Magnetic moments of Pb2VO4 (P42/mbc)

The starting structure is that of Pb2SnO4 (P42/mbc), with Sn replaced by V.

VASP relaxed the atoms and the lattice in PBE+U, with PBE PAW potentials (O, V_pv, Pb_d), a 520 eV cutoff, Gaussian smearing of 0.05 eV, U = 3.25 eV on V d and 3×3×4 k-points along the computed cell's own vectors. r2SCAN was run once at that geometry, with no U, from the same starting spins. The spins are collinear and spin–orbit coupling is left out, so no moment has an orbital part. An atom's moment is the part within a sphere round it, so the atoms' moments needn't add up to the cell's. In a test, such moments on V to Ni lay typically 0.2 to 0.4 μB from measured ordered moments. In a test, a search of spin orders like the one below ended with antiparallel spins for three in four known antiferromagnets, and with parallel ones for seven in eight ferromagnets.

Computing times, on virtual CPUs of a shared Intel Xeon server
Method | k-points | Work | Runs | Total CPU time
PBE+U (VASP) | 3×3×4 | 1 cell of 28 atoms, relaxed | 4 | 2.8 h
r2SCAN (VASP) | 3×3×4 | 1 cell of 28 atoms, fixed geometry | 1 | 90 min
A total includes any relaxation, mostly from another method's geometry, and further runs for band edges, spin states, other properties or references, whose cells and meshes can differ.

The PBE+U formation energy is against the pure elements, each relaxed by the same method but with no U on V. It includes the fitted corrections of Wang et al. (2021) that the Materials Project uses: −0.687 eV for each O and −1.700 eV for each V. In a test on known compounds, such values lay typically 0.05 eV per atom from measured enthalpies, and over 0.18 in one case of ten. It doesn't show whether the crystal is stable against other compounds.

The crystal is tetragonal (P42/mbc). Its 28-atom cell in extended XYZ format, in Å:
28
Lattice="8.6785 0 0 0 8.6785 0 0 0 6.1986" pbc="T T T"
O 3.31 0.81 3.099
O 5.369 7.868 3.099
O 1.03 5.149 3.099
O 7.649 3.529 3.099
O 3.529 1.03 0
O 5.149 7.649 0
O 0.81 5.369 0
O 7.868 3.31 0
O 1.358 2.981 4.649
O 7.321 5.697 4.649
O 2.981 7.321 1.55
O 5.697 1.358 1.55
O 2.981 7.321 4.649
O 5.697 1.358 4.649
O 1.358 2.981 1.55
O 7.321 5.697 1.55
V 0 4.339 4.649
V 4.339 0 1.55
V 0 4.339 1.55
V 4.339 0 4.649
Pb 3.074 5.715 0
Pb 5.604 2.964 0
Pb 1.265 1.375 0
Pb 7.414 7.303 0
Pb 7.303 1.265 3.099
Pb 1.375 7.414 3.099
Pb 5.715 5.604 3.099
Pb 2.964 3.074 3.099

Spin moments in μB, in the same order of atoms:
PBE+U: −0.01 −0.01 −0.01 −0.01 −0.01 −0.01 −0.01 −0.01 −0.03 −0.03 −0.03 −0.03 −0.03 −0.03 −0.03 −0.03 1.06 1.06 1.06 1.06 0.00 0.00 0.00 0.00 0.00 0.00 0.00 0.00
r2SCAN: −0.01 −0.01 −0.01 −0.01 −0.01 −0.01 −0.01 −0.01 −0.04 −0.04 −0.04 −0.04 −0.04 −0.04 −0.04 −0.04 1.04 1.04 1.04 1.04 0.00 0.00 0.00 0.00 0.00 0.00 0.00 0.00

Property | Method and value
Net spin moment of the 28-atom cell | PBE+U gives 4.00 μB, r2SCAN gives 4.00 μB
Formation energy | PBE+U gives −1.922 eV/atom
Volume | PBE+U gives 16.67 Å³ per atom

In PBE+U the state given has parallel spins, and a gap at the computed k-points. Its spins started with sizes of 3 μB on V. The crystal was first relaxed from a start with parallel spins, and two other patterns of signs were then tried at that geometry. The first state is the one given. The nearest other had antiparallel spins that cancel, and lay within 1 meV per atom of V of it, above or below. So small a difference leaves the true order open. The relaxation kept the symmetry of the atoms and their starting spins. Any distortions of under 0.02 Å were then averaged out.